Zr2Ti2Si3Ge (Pm)

The starting structure is that of TiSi (Pmm2), with 1/2 of the Ti replaced by Zr and 1/4 of the Si replaced by Ge in one ordered arrangement.

Method
We optimised the atoms and lattice with plane-wave PBEsol in GPAW, keeping the symmetry. For comparison we relaxed it with the machine-learned potential MACE-MPA-0.

Computing times, on virtual CPUs of a shared server
Method | k-points | One run
PBEsol (GPAW) | 8×11×6 | 4 min on 8 CPUs
MACE-MPA-0 | n/a | under 1 s on 1 CPU
One run is the wall time to compute the 8-atom cell from scratch, at fixed geometry with those k-points, plus any analysis of its bands, orbitals and charges, which differs between methods.

The density of states is a broadened average over interpolated bands, and can be 20% or more from the value at the Fermi level itself. The k-mesh alone can make changes of about 3% in the density of states, so its trend here is hardly resolved.

Structure
The crystal is monoclinic (Pm). Its primitive cell in JSON:
{"lattice_angstrom": [[5.1671, -0.0005, 0.0], [0.0, 0.0, -3.724], [-0.0095, 6.7312, 0.0]], "species": ["Si", "Si", "Si", "Ti", "Ti", "Ge", "Zr", "Zr"], "fractional": [[0.3398, 0.0, 0.3078], [0.8515, 0.5, 0.6878], [0.058, 0.5, 0.2218], [0.8264, 0.0, 0.4236], [0.3265, 0.5, 0.5692], [0.5505, 0.0, 0.781], [0.5731, 0.5, 0.0808], [0.0682, 0.0, 0.9281]]}

Properties
Property | PBEsol | MACE-MPA-0
Formation energy (eV/atom) | −0.879 | −0.798
Volume per atom (Å³) | 16.19 | 16.48
Bulk modulus (GPa) | n/a | 144
Density of states at E_F (states/eV per atom) | 0.28 | n/a

It has no band gap in PBEsol, and the states at the Fermi level are mainly Ti d and Zr d.

Stability
At 0 K, MACE-MPA-0 finds no imaginary vibration in a supercell of 64 atoms.